Relaxed structures from a DFT study of interstitial Zn in La2O3 (P-3m1)

They can include metastable forms and reference structures, such as a clean host or a free molecule. Learned potentials proposed many of the starting structures, and made any amorphous part.

A periodic cell (La24O36Zn, charge +2), relaxed in r2SCAN:
61
Lattice="7.8705 0 -6.1266 -3.9353 6.8161 -6.1266 3.9353 6.8161 6.1266" pbc="T T T"
O 5.894 5.715 -8.325
O 1.859 5.888 -8.322
O 3.929 9.086 -8.274
La 3.869 4.717 -7.772
La 5.943 7.965 -7.651
La 2.162 8.013 -7.286
O 3.979 6.795 -6.172
O 7.836 6.859 -6.152
O 7.689 0.098 -6.117
O 1.88 3.506 -6.115
O 5.946 3.492 -6.112
O 5.934 10.287 -6.118
O 0.015 6.583 -5.892
La 3.92 2.485 -5.243
La 5.903 12.536 -4.717
La -1.896 5.641 -4.595
La 5.874 5.694 -4.635
La -0.023 9.05 -4.637
La 7.873 9.121 -4.636
La 3.98 9.21 -4.552
La 7.733 2.313 -4.522
La 1.917 5.651 -4.544
O -2.024 7.972 -4.043
O 2 7.988 -4.03
O 5.917 7.979 -3.961
O 7.824 11.41 -3.98
O 5.568 1.237 -3.92
O 3.923 4.401 -3.949
O 0.002 4.473 -3.859
O 7.836 4.58 -3.943
O 3.933 11.482 -3.925
Zn 3.93 0.669 -3.027
O -0.006 2.224 -2.199
O 5.822 5.658 -2.208
O 9.875 5.662 -2.248
O 0.017 9.087 -2.214
O 3.93 9.127 -2.176
O 2.015 5.689 -2.106
O 1.974 12.625 -2.13
O 7.837 9.182 -2.033
O 3.909 2.036 -1.613
La 3.934 4.447 -1.557
La 5.85 7.903 -1.578
La 9.816 7.91 -1.616
La 0.011 11.351 -1.567
La -0.018 4.542 -1.467
La 7.868 4.599 -1.522
La 1.977 7.976 -1.512
La 3.914 11.388 -1.442
La 1.723 1.174 -1.178
O 7.885 6.774 -0.152
O 1.767 3.427 0.026
O 6.026 3.496 0.013
O 1.975 10.234 -0.008
O 4.047 6.88 0.063
La 5.857 5.671 1.447
La 1.943 5.659 1.462
La 4.005 9.054 1.538
O 3.941 4.513 2.112
O 1.954 7.963 2.12
O 6.217 7.999 2.202

A periodic cell (La24O36Zn), relaxed in r2SCAN:
61
Lattice="7.8705 0 -6.1266 -3.9353 6.8161 -6.1266 3.9353 6.8161 6.1266" pbc="T T T"
O 1.974 5.715 -8.304
O 5.838 5.736 -8.315
O 3.961 9.132 -8.348
La 2.026 7.985 -7.682
La 5.902 8.007 -7.659
La 3.907 4.536 -7.649
O 5.881 3.513 -6.182
O 7.797 6.812 -6.195
O -3.92 6.811 -6.129
O 0.055 6.833 -6.089
O 3.893 6.904 -6.098
O 5.9 10.233 -6.14
La 1.973 5.851 -4.739
La 3.905 2.3 -4.591
La 7.895 2.298 -4.646
La -1.974 5.697 -4.636
La 5.905 5.745 -4.595
La -0.023 9.109 -4.649
La 3.963 9.125 -4.62
La 7.86 9.123 -4.625
La 5.916 12.533 -4.627
O 5.918 1.178 -4.023
O -0.048 4.571 -3.978
O 4 4.638 -4.001
O 7.866 4.574 -3.995
O -1.968 7.967 -3.984
O 1.973 8.021 -3.976
O 7.864 11.371 -3.973
O 5.908 8.002 -3.939
O 3.97 11.378 -3.946
Zn 1.779 3.631 -3.077
O 1.913 5.733 -2.189
O 5.912 5.72 -2.152
O 9.858 5.674 -2.187
O -0.009 9.113 -2.19
O 3.934 9.104 -2.158
O 7.875 9.104 -2.184
O 4.045 2.233 -2.131
O -0.094 2.259 -2.14
O 1.994 12.496 -2.138
La 1.973 1.156 -1.564
La 3.973 4.576 -1.511
La 7.878 4.571 -1.535
La 9.809 7.939 -1.511
La 1.954 7.963 -1.541
La 5.912 7.991 -1.499
La 0.015 11.375 -1.523
La 3.968 11.368 -1.52
La -0.187 4.635 -1.396
O 5.928 10.236 -0.094
O 5.942 3.459 -0.024
O 3.873 6.811 -0.026
O 7.91 6.805 -0.032
O 1.958 10.183 0.018
O 1.994 3.422 0.058
La 5.931 5.638 1.496
La 1.99 5.656 1.497
La 3.857 9.024 1.464
O 5.883 7.83 2.086
O 1.927 7.929 2.143
O 3.954 4.553 2.164

A periodic cell (La24O36Zn), relaxed in r2SCAN:
61
Lattice="7.8705 0 -6.1266 -3.9353 6.8161 -6.1266 3.9353 6.8161 6.1266" pbc="T T T"
O 5.934 5.734 -8.374
O 2.106 5.719 -8.276
O 3.954 9.101 -8.29
La 3.995 4.629 -7.726
La 5.926 7.974 -7.668
La 2.084 7.997 -7.491
O 4.005 6.846 -6.154
O 5.944 10.173 -6.162
O 7.722 0.113 -6.105
O 1.962 3.509 -6.108
O 5.885 3.539 -6.111
O 7.833 6.847 -6.131
O 2.104 10.287 -6.117
O 0.03 6.624 -5.98
La 3.907 2.483 -5.012
La 0 9.066 -4.688
La 7.815 2.335 -4.575
La -1.93 5.666 -4.649
La 1.923 5.664 -4.594
La 5.894 5.712 -4.601
La 3.967 9.095 -4.599
La 7.877 9.109 -4.614
La 5.875 12.583 -4.58
O -1.98 7.974 -4.071
O 1.972 7.969 -4.019
O 3.967 11.288 -3.992
O 7.862 11.388 -4.009
O 5.78 1.339 -3.921
O -0.009 4.51 -3.924
O 3.929 4.5 -3.926
O 7.833 4.597 -3.911
O 5.926 7.968 -3.911
Zn 3.89 0.48 -3.023
O 0.01 9.064 -2.251
O -0.054 2.27 -2.172
O 1.971 5.713 -2.151
O 5.864 5.698 -2.16
O 9.833 5.66 -2.198
O 3.93 9.123 -2.141
O 7.861 9.123 -2.057
O 1.786 12.472 -2.077
O 3.884 2.265 -1.66
La 9.82 7.902 -1.551
La 3.948 11.484 -1.564
La -0.007 4.568 -1.507
La 3.928 4.566 -1.49
La 7.843 4.568 -1.477
La 5.859 7.948 -1.524
La 1.971 7.99 -1.53
La -0.071 11.291 -1.521
La 1.779 1.155 -1.355
O 1.739 3.485 0.022
O 3.98 6.844 0.013
O 7.885 6.792 -0.036
O 1.916 10.159 0.036
La 1.934 5.663 1.495
La 3.926 9.089 1.504
La 5.913 5.688 1.558
O 3.92 4.51 2.079
O 1.946 7.937 2.168
O 5.957 8.109 2.165

A periodic cell (La48O72Zn, charge +2), relaxed in r2SCAN:
121
Lattice="-11.8058 -6.8161 0 0 -13.6322 0 -7.8705 0 12.2532" pbc="T T T"
O -9.825 -10.238 0.005
O -7.892 -6.847 0.009
O -3.941 -6.829 0.016
O -0.127 -6.721 0.01
O -9.809 -17.178 0.157
La -9.823 -14.78 1.528
La -5.899 -14.772 1.529
La -11.826 -11.353 1.485
La -7.888 -11.384 1.475
La -3.922 -11.393 1.465
La -9.805 -7.994 1.523
La -5.924 -7.939 1.503
La -7.943 -4.551 1.504
La -3.948 -4.509 1.484
La -1.979 -1.152 1.492
La -11.776 -18.246 1.576
La -2.081 -7.862 1.597
O -11.877 -15.893 2.003
O -9.86 -12.519 2.137
O -5.909 -12.499 2.125
O -11.802 -9.061 2.129
O -5.918 -5.671 2.143
O -7.874 -15.884 2.157
O -1.951 -12.541 2.163
O -7.835 -9.11 2.19
O -3.996 -9.101 2.17
O -9.856 -5.758 2.235
O -2.01 -5.639 2.202
O -3.933 -2.254 2.162
O -9.893 -14.802 3.923
O -11.823 -11.357 3.931
O -7.901 -11.399 3.938
O -3.889 -11.415 3.87
O -7.923 -4.499 3.92
O -3.949 -4.509 3.945
O -11.827 -18.146 3.998
O -13.795 -14.763 3.958
O -5.909 -14.79 3.959
O -13.768 -7.978 3.953
O -9.815 -8.005 3.986
O -5.918 -7.901 4.138
La -5.946 -5.545 4.514
La -13.777 -19.363 4.609
La -11.838 -15.89 4.62
La -7.893 -15.882 4.621
La -13.793 -12.467 4.639
La -9.886 -12.511 4.567
La -5.876 -12.493 4.568
La -7.885 -9.164 4.595
La -3.944 -9.191 4.575
La -11.803 -9.1 4.615
La -3.935 -2.254 4.629
La -9.847 -5.709 4.656
O -5.79 -10.385 5.924
O -15.72 -20.434 6.106
O -11.831 -13.65 6.136
O -7.936 -13.646 6.12
O -13.764 -10.252 6.144
O -9.858 -10.317 6.116
O -11.791 -6.838 6.117
O -7.923 -6.642 6.117
O -5.94 -3.416 6.115
O -13.906 -16.983 6.187
O -9.861 -17.019 6.168
O -15.646 -13.605 6.187
La -5.893 -7.707 7.088
La -7.925 -11.461 7.442
La -15.749 -18.222 7.601
La -13.838 -14.78 7.641
La -9.87 -14.786 7.639
La -15.725 -11.351 7.643
La -11.807 -11.375 7.635
La -13.754 -7.959 7.631
La -11.81 -4.552 7.645
La -7.898 -4.526 7.635
La -5.912 -1.15 7.631
La -9.789 -7.971 7.665
O -7.652 -9.075 7.871
O -11.855 -15.899 8.291
O -13.771 -12.519 8.306
O -9.791 -12.487 8.342
O -5.932 -12.504 8.254
O -15.74 -9.088 8.277
O -11.773 -9.089 8.291
O -13.776 -5.686 8.291
O -9.862 -5.709 8.312
O -5.907 -5.743 8.274
O -7.885 -2.256 8.304
O -16.212 -15.961 8.388
Zn -6.258 -9.666 9.15
O -7.604 -10.978 9.936
O -13.853 -14.809 10.034
O -15.759 -18.168 10.106
O -9.852 -14.762 10.088
O -15.774 -11.392 10.068
O -11.811 -11.379 10.062
O -17.714 -7.966 10.069
O -13.778 -7.952 10.069
O -9.78 -8.011 10.092
O -11.826 -4.536 10.085
O -7.862 -4.546 10.073
O -17.889 -14.943 10.374
La -17.711 -19.342 10.749
La -11.822 -15.891 10.729
La -17.736 -12.554 10.706
La -13.781 -12.504 10.73
La -9.826 -12.483 10.726
La -15.749 -9.111 10.729
La -11.839 -9.109 10.727
La -13.79 -5.684 10.731
La -9.851 -5.673 10.738
La -7.873 -2.277 10.729
La -15.697 -15.91 10.896
La -8.078 -9.013 11.296
O -7.867 -13.492 12.137
O -13.792 -16.997 12.237
O -15.752 -13.658 12.23
O -11.787 -13.615 12.197
O -9.918 -10.322 12.199
O -13.793 -10.223 12.202
O -9.859 -3.418 12.242

A periodic cell (La48O72Zn), relaxed in r2SCAN:
121
Lattice="-11.8058 -6.8161 0 0 -13.6322 0 -7.8705 0 12.2532" pbc="T T T"
O -9.876 -17.009 0
O -9.786 -10.204 0.003
O -7.858 -6.865 0.002
La -11.808 -18.098 1.477
La -9.834 -14.761 1.505
La -5.91 -14.768 1.504
La -11.806 -11.386 1.495
La -7.866 -11.369 1.505
La -3.963 -11.342 1.494
La -9.753 -7.998 1.461
La -5.888 -7.948 1.505
La -1.974 -7.943 1.504
La -3.937 -4.554 1.505
La -7.845 -4.531 1.496
La -2.033 -1.172 1.482
O -2.053 -12.443 2.123
O -11.798 -9.177 2.128
O -9.758 -5.638 2.131
O -11.807 -15.871 2.17
O -7.873 -15.896 2.161
O -9.83 -12.498 2.161
O -5.909 -12.502 2.161
O -7.836 -9.105 2.172
O -3.932 -9.079 2.167
O -5.896 -5.685 2.167
O -1.974 -5.681 2.166
O -3.962 -2.289 2.17
Zn -11.772 -6.832 3.063
O -11.8 -18.079 4.001
O -13.781 -14.766 3.964
O -9.829 -14.766 3.959
O -5.907 -14.76 3.958
O -11.804 -11.394 3.954
O -7.873 -11.366 3.96
O -3.963 -11.344 3.956
O -13.855 -8.003 4.001
O -9.763 -7.993 3.993
O -5.897 -7.945 3.965
O -3.931 -4.552 3.965
O -7.839 -4.523 3.955
La -13.835 -19.275 4.64
La -11.803 -15.873 4.632
La -7.865 -15.89 4.621
La -13.777 -12.504 4.62
La -9.829 -12.504 4.62
La -5.912 -12.497 4.621
La -7.848 -9.101 4.63
La -3.938 -9.082 4.621
La -5.893 -5.68 4.621
La -3.962 -2.286 4.631
La -11.807 -9.176 4.657
La -9.761 -5.63 4.659
O -13.818 -17.056 6.128
O -15.739 -13.632 6.136
O -11.8 -13.629 6.142
O -7.869 -13.632 6.129
O -3.946 -13.585 6.13
O -13.729 -10.258 6.126
O -9.873 -10.255 6.124
O -5.904 -10.227 6.142
O -7.864 -6.764 6.122
O -9.786 -3.421 6.127
O -5.907 -3.405 6.144
O -11.805 -6.817 6.195
La -13.781 -14.776 7.638
La -9.833 -14.77 7.642
La -15.73 -11.367 7.636
La -7.874 -11.361 7.641
La -13.752 -7.944 7.624
La -9.853 -7.936 7.625
La -5.902 -7.943 7.636
La -11.81 -4.563 7.625
La -5.897 -1.131 7.643
La -15.758 -18.173 7.651
La -11.798 -11.381 7.655
La -7.854 -4.526 7.656
O -15.751 -15.901 8.306
O -11.807 -15.916 8.271
O -13.769 -12.508 8.306
O -9.827 -12.508 8.312
O -5.917 -12.497 8.313
O -15.725 -9.087 8.27
O -11.8 -9.101 8.295
O -7.878 -9.078 8.27
O -13.785 -5.676 8.298
O -9.827 -5.667 8.296
O -5.894 -5.674 8.305
O -7.862 -2.255 8.314
O -15.753 -18.178 10.109
O -17.711 -14.758 10.075
O -13.78 -14.776 10.075
O -9.845 -14.777 10.082
O -15.73 -11.364 10.073
O -11.797 -11.37 10.109
O -7.875 -11.345 10.081
O -17.691 -7.953 10.085
O -13.757 -7.948 10.066
O -9.848 -7.937 10.066
O -11.809 -4.558 10.067
O -7.863 -4.53 10.111
La -15.749 -15.9 10.744
La -11.816 -15.918 10.727
La -17.699 -12.491 10.743
La -13.772 -12.507 10.743
La -15.717 -9.094 10.724
La -11.8 -9.086 10.736
La -7.879 -9.069 10.726
La -13.773 -5.682 10.738
La -9.839 -5.675 10.737
La -17.729 -19.315 10.754
La -9.822 -12.508 10.756
La -7.864 -2.249 10.754
O -15.741 -13.63 12.244
O -7.871 -13.629 12.185
O -13.774 -10.218 12.234
O -9.804 -10.187 12.249
O -7.874 -6.818 12.236
O -13.769 -3.411 12.236
O -11.814 -13.683 12.252
O -11.805 -6.815 12.251
O -9.881 -3.392 12.252

A periodic cell (La48O72Zn, charge -2, atomic moments summing to 1 μB), relaxed in r2SCAN:
121
Lattice="-11.8058 -6.8161 0 0 -13.6322 0 -7.8705 0 12.2532" pbc="T T T"
O -9.817 -17.098 0.001
O -7.959 -6.851 0.008
O -1.962 -3.317 0.009
O -5.893 -16.938 0.078
O -7.789 -13.611 0.065
O -11.748 -13.484 0.089
O -3.934 -6.635 0.057
La -11.85 -18.168 1.446
La -5.91 -7.913 1.376
La -5.894 -14.794 1.512
La -9.816 -14.747 1.489
La -7.781 -11.449 1.462
La -3.886 -11.429 1.527
La -9.75 -7.935 1.52
La -1.929 -7.841 1.465
La -7.889 -4.531 1.46
La -3.989 -4.511 1.46
La -11.755 -11.34 1.561
La -1.886 -1.163 1.571
O -3.844 -9.115 1.786
O -7.881 -15.887 2.143
O -11.805 -15.85 2.053
O -7.833 -9.167 2.081
O -9.899 -5.65 2.106
O -5.951 -5.659 2.095
O -1.946 -5.594 2.145
O -5.798 -12.564 2.184
O -1.947 -12.566 2.226
O -9.817 -12.49 2.169
O -11.711 -9.068 2.168
O -3.875 -2.222 2.169
O -5.681 -8.028 3.594
O -11.901 -18.032 3.848
O -7.745 -11.505 3.822
O -3.996 -4.557 3.848
O -9.831 -14.805 3.938
O -5.906 -14.842 3.948
O -13.808 -14.744 3.853
O -9.666 -7.878 3.938
O -7.888 -4.523 3.856
O -3.912 -11.288 3.951
O -11.772 -11.319 4.051
O -13.668 -8 4.101
La -7.739 -9.266 4.526
La -5.907 -5.741 4.517
La -9.989 -5.521 4.517
La -13.754 -19.276 4.632
La -7.862 -15.929 4.607
La -11.848 -15.826 4.584
La -5.835 -12.567 4.628
La -9.743 -12.495 4.604
La -13.835 -12.447 4.606
La -3.933 -9.034 4.607
La -3.91 -2.323 4.608
La -11.584 -9.042 4.681
O -6.598 -7.588 5.808
O -9.441 -10.492 5.901
O -11.871 -6.455 6.043
O -13.746 -16.947 6.111
O -7.827 -13.663 6.12
O -15.514 -13.614 6.127
O -14.165 -10.442 6.099
O -3.961 -0.032 6.113
O -9.882 -16.999 6.158
O -11.838 -13.667 6.152
O -5.882 -10.457 6.163
Zn -8.267 -6.848 6.284
O -5.844 -3.334 6.25
O -11.777 -9.232 7.073
La -13.737 -7.95 7.418
La -11.846 -11.489 7.531
La -13.768 -14.782 7.643
La -9.835 -14.764 7.626
La -7.845 -11.352 7.635
La -15.763 -18.204 7.653
La -15.777 -11.374 7.654
La -11.803 -4.535 7.671
La -5.839 -1.156 7.681
La -7.916 -4.417 7.814
La -5.86 -8.056 7.871
La -10.153 -7.982 8.133
O -13.83 -5.676 8.217
O -11.785 -15.889 8.33
O -13.771 -12.509 8.335
O -9.849 -12.49 8.255
O -15.687 -15.969 8.386
O -5.874 -12.538 8.355
O -5.998 -5.729 8.366
O -7.859 -2.186 8.359
O -7.965 -9.074 8.486
O -15.575 -9.008 8.469
O -9.885 -5.645 8.562
O -12.526 -7.772 9.397
O -11.787 -11.155 9.933
O -15.674 -18.241 10.143
O -13.762 -14.768 10.113
O -9.836 -14.745 10.06
O -15.768 -11.396 10.1
O -7.837 -11.402 10.11
O -17.68 -7.986 10.122
O -11.874 -4.496 10.163
O -7.87 -4.463 10.204
O -17.658 -14.804 10.309
O -9.814 -7.978 10.495
La -13.668 -5.875 10.62
La -13.734 -12.472 10.723
La -9.861 -12.462 10.7
La -17.668 -19.338 10.774
La -15.65 -15.976 10.82
La -11.786 -15.854 10.759
La -17.736 -12.486 10.805
La -15.789 -9.169 10.837
La -7.88 -2.189 10.822
La -7.832 -9.17 10.856
La -9.86 -5.594 10.897
La -11.838 -9.114 11.118
O -11.764 -13.544 12.16
O -13.783 -10.429 12.191
O -9.774 -10.446 12.22
O -17.632 -10.213 12.221
O -7.909 -0.03 12.245

A periodic cell (La48O72Zn, charge -4), relaxed in r2SCAN:
121
Lattice="-11.8058 -6.8161 0 0 -13.6322 0 -7.8705 0 12.2532" pbc="T T T"
O -5.92 -10.27 0.016
O -7.803 -6.849 0.04
O -5.924 -3.455 0.04
O -4.35 -13.512 0.054
O -9.736 -10.372 0.054
O -2.021 -3.771 0.056
La -2.053 -7.95 1.44
O -11.812 -15.824 1.493
La -9.783 -14.757 1.456
La -7.895 -11.36 1.504
La -3.986 -11.399 1.491
La -11.815 -11.346 1.476
La -5.924 -7.966 1.487
La -7.864 -4.58 1.465
La -3.91 -4.595 1.522
La -5.918 -14.754 1.55
La -9.769 -7.986 1.623
La -11.85 -18.132 1.693
La -1.916 -1.126 1.791
O -7.89 -15.918 2.191
O -9.844 -12.544 2.185
O -7.808 -9.141 2.225
O -3.961 -9.091 2.151
O -1.955 -5.75 2.209
O -5.877 -5.719 2.162
O -3.948 -2.302 2.183
O -5.993 -12.524 2.254
O -9.832 -5.649 2.255
O -2.028 -12.443 2.382
O -11.757 -9.124 2.362
O -13.698 -14.877 3.873
O -9.919 -14.854 3.947
O -11.803 -11.36 3.934
O -4.048 -11.375 3.939
O -5.906 -7.953 3.94
O -7.797 -4.574 3.907
O -5.885 -14.804 4.013
O -7.918 -11.348 3.988
O -3.903 -4.572 3.951
O -11.832 -18.113 4.122
O -9.79 -7.957 4.067
O -13.773 -7.97 4.276
La -7.88 -15.967 4.591
La -13.726 -12.554 4.596
La -9.872 -12.51 4.59
La -5.962 -12.507 4.64
La -3.947 -9.119 4.585
La -9.798 -5.659 4.642
La -5.877 -5.712 4.596
La -13.873 -19.253 4.727
La -11.74 -9.129 4.707
La -7.831 -9.099 4.663
La -3.956 -2.346 4.665
La -11.84 -15.896 4.82
O -14.106 -17.119 6.026
O -7.874 -13.597 6.03
O -11.856 -13.453 5.985
O -9.594 -3.564 5.997
O -15.676 -13.716 6.075
O -9.848 -10.206 6.114
O -5.918 -10.165 6.117
O -7.809 -6.798 6.109
O -5.816 -3.504 6.061
O -3.973 -13.559 6.165
O -13.764 -10.352 6.154
O -11.711 -6.781 6.224
O -11.868 -15.981 7.202
La -9.78 -14.749 7.386
La -15.746 -18.177 7.621
La -13.825 -14.803 7.63
La -15.724 -11.375 7.608
La -11.874 -11.386 7.587
La -7.916 -11.325 7.63
La -13.749 -7.954 7.593
La -11.746 -4.618 7.632
La -7.818 -4.58 7.567
La -5.872 -1.103 7.581
La -9.828 -7.958 7.655
La -5.908 -7.979 7.653
O -7.82 -2.296 8.058
O -9.89 -12.482 8.164
O -5.925 -12.451 8.218
O -15.686 -9.102 8.181
O -11.799 -9.085 8.247
O -13.731 -5.701 8.242
O -15.766 -15.9 8.329
O -13.824 -12.577 8.264
O -7.865 -9.033 8.26
O -9.798 -5.707 8.286
O -5.85 -5.728 8.265
O -10.223 -15.154 9.47
O -17.617 -8.034 9.878
O -15.634 -18.194 10.016
O -13.631 -14.886 10.005
O -11.934 -11.362 9.973
O -15.752 -11.346 10.039
O -7.943 -11.203 9.958
O -7.845 -4.552 9.952
O -11.8 -4.423 10.008
O -17.729 -14.792 10.14
O -9.834 -7.988 10.125
O -13.782 -7.941 10.05
La -8.005 -2.241 10.513
La -17.716 -19.291 10.636
La -9.915 -12.519 10.616
La -15.705 -15.955 10.738
La -13.815 -12.561 10.715
La -17.743 -12.474 10.725
La -11.825 -9.15 10.718
La -15.768 -9.082 10.702
La -13.716 -5.661 10.708
La -9.801 -5.658 10.73
La -7.872 -9.111 10.834
La -11.661 -15.83 11.062
O -9.665 -14.604 11.808
O -17.46 -17.091 12.149
O -7.868 -6.555 12.138
O -15.732 -13.686 12.246
Zn -7.878 -13.64 12.169
O -10.139 -10.263 12.192
O -11.803 -6.793 12.243

A periodic cell (La48O72Zn, charge -3, atomic moments summing to 0.5 μB), relaxed in r2SCAN:
121
Lattice="-11.8058 -6.8161 0 0 -13.6322 0 -7.8705 0 12.2532" pbc="T T T"
O -4.246 -13.589 0.041
O -9.815 -10.271 0.025
O -7.778 -6.835 0.029
O -3.935 -6.761 0.023
O -5.85 -3.466 0.008
Zn -11.715 -20.282 0.102
O -2.054 -3.652 0.063
O -11.889 -15.889 1.032
La -9.816 -14.763 1.284
La -2.052 -7.893 1.416
La -7.908 -11.374 1.502
La -3.994 -11.388 1.477
La -11.809 -11.335 1.475
La -5.924 -7.952 1.47
La -7.849 -4.559 1.488
La -5.943 -14.748 1.576
La -3.932 -4.592 1.56
La -9.737 -7.968 1.678
La -11.755 -18.058 1.835
La -1.976 -1.136 1.775
O -7.87 -15.905 2.114
O -9.844 -12.562 2.149
O -3.95 -9.091 2.101
O -5.992 -12.505 2.22
O -7.814 -9.148 2.234
O -5.894 -5.712 2.194
O -1.973 -5.718 2.19
O -3.98 -2.29 2.218
O -1.992 -12.415 2.325
O -11.763 -9.091 2.29
O -9.764 -5.62 2.362
O -10.107 -15.092 3.553
O -13.708 -14.87 3.807
O -11.799 -11.375 3.91
O -4.028 -11.384 3.926
O -5.923 -7.956 3.919
O -5.942 -14.787 4.018
O -7.947 -11.385 3.98
O -3.942 -4.551 3.988
O -7.782 -4.509 3.969
O -9.784 -7.967 4.081
O -11.804 -18.13 4.194
O -13.777 -7.974 4.213
La -8.028 -15.892 4.545
La -9.913 -12.629 4.548
La -13.761 -12.55 4.594
La -5.977 -12.503 4.634
La -3.943 -9.109 4.556
La -5.895 -5.71 4.624
La -13.864 -19.271 4.696
La -11.748 -9.156 4.684
La -7.829 -9.145 4.672
La -9.753 -5.667 4.721
La -4 -2.309 4.677
La -11.847 -15.85 4.936
O -14.103 -17.064 6.031
O -11.973 -13.423 6.003
O -15.701 -13.722 6.088
O -7.895 -13.618 6.051
O -3.955 -13.602 6.11
O -9.903 -10.325 6.085
O -5.932 -10.17 6.073
O -7.793 -6.763 6.133
O -9.588 -3.559 6.105
O -13.767 -10.317 6.176
O -5.794 -3.462 6.192
O -11.694 -6.818 6.256
O -11.87 -15.947 7.362
La -9.786 -14.802 7.488
La -15.714 -18.145 7.567
La -13.842 -14.784 7.629
La -15.737 -11.353 7.635
La -11.88 -11.41 7.575
La -7.934 -11.381 7.58
La -13.733 -7.942 7.596
La -11.715 -4.594 7.622
La -7.803 -4.523 7.58
La -5.871 -1.135 7.576
La -9.862 -7.958 7.664
La -5.938 -7.968 7.66
O -9.891 -12.517 8.245
O -5.893 -12.458 8.163
O -15.692 -9.074 8.239
O -7.9 -9.092 8.206
O -13.715 -5.678 8.204
O -7.803 -2.245 8.219
O -15.795 -15.895 8.331
O -13.861 -12.572 8.3
O -11.808 -9.107 8.271
O -9.776 -5.711 8.299
O -5.87 -5.725 8.299
O -10.156 -15.158 9.633
O -15.604 -18.184 9.977
O -13.656 -14.875 10.025
O -11.961 -11.411 9.961
O -7.869 -11.345 9.951
O -17.664 -7.922 9.963
O -13.782 -7.937 10.047
O -7.861 -4.488 9.986
O -11.784 -4.447 9.995
O -15.778 -11.32 10.067
O -17.781 -14.806 10.159
O -9.835 -7.993 10.151
La -17.609 -19.23 10.581
La -9.972 -12.499 10.648
La -7.944 -2.239 10.613
La -15.709 -15.939 10.734
La -17.758 -12.467 10.723
La -13.845 -12.55 10.719
La -11.84 -9.182 10.705
La -15.773 -9.059 10.712
La -13.69 -5.661 10.69
La -9.792 -5.646 10.732
La -7.912 -9.188 10.804
La -11.719 -15.875 11.088
O -9.389 -14.44 11.857
O -10.237 -10.434 12.047
O -17.357 -17.138 12.137
O -15.737 -13.635 12.206
O -13.825 -10.249 12.24
O -7.88 -6.443 12.161

A periodic cell (La48O72Zn, charge -3, atomic moments summing to 0.6 μB), relaxed in r2SCAN:
121
Lattice="-11.8058 -6.8161 0 0 -13.6322 0 -7.8705 0 12.2532" pbc="T T T"
O -9.789 -16.962 0.014
O -5.944 -17.015 0.025
O -9.755 -10.294 0.044
O -5.943 -10.224 0.041
O -7.861 -6.843 0.024
O -4.337 -13.494 0.099
O -2.014 -3.705 0.093
La -9.845 -14.798 1.527
La -4.033 -11.405 1.511
La -11.814 -11.339 1.467
La -7.903 -11.343 1.515
La -5.913 -7.97 1.491
La -1.982 -7.963 1.508
La -7.892 -4.556 1.481
La -3.916 -4.595 1.513
La -11.828 -18.103 1.633
La -5.94 -14.755 1.55
La -9.783 -7.988 1.602
La -1.997 -1.147 1.66
O -3.943 -9.099 2.145
O -5.906 -5.702 2.126
O -7.9 -15.915 2.221
O -11.815 -15.839 2.188
O -9.837 -12.545 2.154
O -7.831 -9.114 2.227
O -9.853 -5.661 2.222
O -1.946 -5.739 2.187
O -3.982 -2.305 2.18
O -6.015 -12.506 2.263
O -2.033 -12.462 2.252
O -11.813 -9.102 2.265
O -4.037 -11.389 3.909
O -11.799 -11.326 3.871
O -5.919 -7.947 3.933
O -7.832 -4.574 3.899
O -3.918 -4.563 3.915
O -13.79 -14.794 3.995
O -5.899 -14.78 4.047
O -7.926 -11.328 3.984
O -9.816 -7.973 4.043
O -11.832 -18.124 4.053
O -9.846 -14.806 4.059
O -13.797 -7.96 4.118
La -7.861 -15.978 4.634
La -13.731 -12.488 4.596
La -9.885 -12.493 4.606
La -11.804 -9.108 4.646
La -3.967 -9.128 4.588
La -9.835 -5.662 4.645
La -5.884 -5.687 4.589
La -3.954 -2.33 4.647
La -13.839 -19.266 4.661
La -11.846 -15.876 4.72
La -5.972 -12.481 4.651
La -7.84 -9.09 4.661
O -14.104 -17.146 5.998
O -11.852 -13.329 5.982
O -9.618 -3.588 6.047
O -5.795 -3.532 6.022
O -7.896 -13.544 6.119
O -13.751 -10.29 6.085
O -5.923 -10.177 6.073
O -7.84 -6.782 6.12
O -3.954 -6.826 6.121
O -15.709 -20.379 6.165
O -9.894 -10.273 6.162
O -11.758 -6.767 6.182
O -11.897 -15.869 7.191
La -9.762 -14.836 7.484
La -13.843 -14.726 7.543
La -15.696 -18.141 7.595
La -15.748 -11.365 7.609
La -11.855 -11.359 7.603
La -7.944 -11.391 7.625
La -5.905 -7.954 7.622
La -13.75 -7.89 7.607
La -9.863 -7.948 7.62
La -7.857 -4.607 7.598
La -5.834 -1.078 7.573
La -11.704 -4.483 7.723
O -7.697 -2.324 8.019
O -5.89 -12.422 8.196
O -15.679 -9.098 8.2
O -7.885 -9.049 8.224
O -15.742 -15.873 8.296
O -9.955 -12.576 8.316
O -13.81 -12.516 8.274
O -11.824 -9.052 8.273
O -9.829 -5.711 8.318
O -5.865 -5.709 8.29
O -13.724 -5.643 8.291
O -10.112 -2.526 9.308
O -13.582 -14.861 9.947
O -17.599 -7.969 9.917
O -7.878 -11.217 9.967
O -7.819 -4.633 10.045
O -15.682 -18.134 10.055
O -17.679 -14.778 10.062
O -15.752 -11.356 10.062
O -11.912 -11.293 10.057
O -9.855 -7.956 10.067
O -13.79 -7.93 10.068
O -11.868 -4.541 10.138
La -7.978 -2.323 10.468
La -17.682 -19.28 10.567
La -15.663 -15.885 10.721
La -17.686 -12.516 10.742
La -13.791 -12.548 10.719
La -9.883 -12.307 10.695
La -15.767 -9.09 10.707
La -11.828 -9.049 10.733
La -7.856 -9.045 10.725
La -13.777 -5.667 10.746
La -9.836 -5.658 10.737
La -11.657 -15.901 10.964
O -9.721 -14.546 11.528
Zn -7.909 -13.676 12.143
O -15.693 -13.701 12.19
O -9.856 -10.187 12.207
O -7.859 -6.834 12.223
O -11.802 -6.848 12.25
